Crystal record: Pt2PdNi5 (R3m)

The starting structure is that of Ni (Fm-3m), with 1/4 of the Ni replaced by Pt and 1/8 of the Ni replaced by Pd in one ordered arrangement.

Our DFT code relaxed the cell in PBEsol, with our DFT code's soft PAW datasets, plane waves to 420 eV, Gaussian smearing of 0.1 eV. That geometry also served for TM (VASP) and r2SCAN (VASP). A copy was also relaxed with the machine-learned potential MACE-MPA-0.

Computing times, on virtual CPUs of a shared AMD EPYC server
Method | k-points | One run
PBEsol (our DFT code) | 17×17×17 | 2.5 min on 12 CPUs
TM (VASP) | 17×17×17 | not given
r2SCAN (VASP) | 17×17×17 | not given
MACE-MPA-0 | n/a | under 1 s on 1 CPU
PBEsol+DMFT (w2dynamics) | 14×14×14 | not given
One run is the wall time to compute the 8-atom cell from scratch, at fixed geometry with those k-points, plus any analysis of its bands, orbitals and charges, which differs between methods. DMFT's k-points and times are for primitive cells, which can have fewer atoms, and one run covers its bands and all the iterations of its loop.

TM is Tao and Mo's meta-GGA, which comes from an expansion of the density matrix. The density of states is a broadened average over interpolated bands, and can be 20% or more from the value at the Fermi level itself. Bulk Pt2PdNi5 was computed with parallel spins. At its relaxed geometry under PBEsol, the lower of two antiparallel starts ends within 15 meV per magnetic atom, so the true order is left open.

The crystal is trigonal (R3m). Its primitive cell in JSON:
{"lattice_angstrom": [[-2.632, 0.0, 0.0], [1.316, -2.2794, 0.0], [1.316, 0.7598, 16.5143]], "species": ["Ni", "Ni", "Ni", "Ni", "Ni", "Pd", "Pt", "Pt"], "fractional": [[0.7528, 0.3764, 0.1292], [0.4954, 0.7477, 0.243], [0.0007, 0.5004, 0.5011], [0.5043, 0.2521, 0.7564], [0.2466, 0.6233, 0.87], [0.7523, 0.8761, 0.6284], [0.9997, 0.9999, 0.9996], [0.2483, 0.1241, 0.3724]]}

Property | Method and value
Formation energy (eV/atom) | PBEsol gives 0.030, MACE-MPA-0 gives 0.023
Bulk modulus (GPa) | MACE-MPA-0 gives 210
Density of states within 0.4 eV of E_F (states/eV per atom) | PBEsol gives 1.46, TM gives 1.20, r2SCAN gives 0.94

At 0 K, MACE-MPA-0 finds no imaginary vibration at the zone centre. In PBEsol it is unstable against its elements.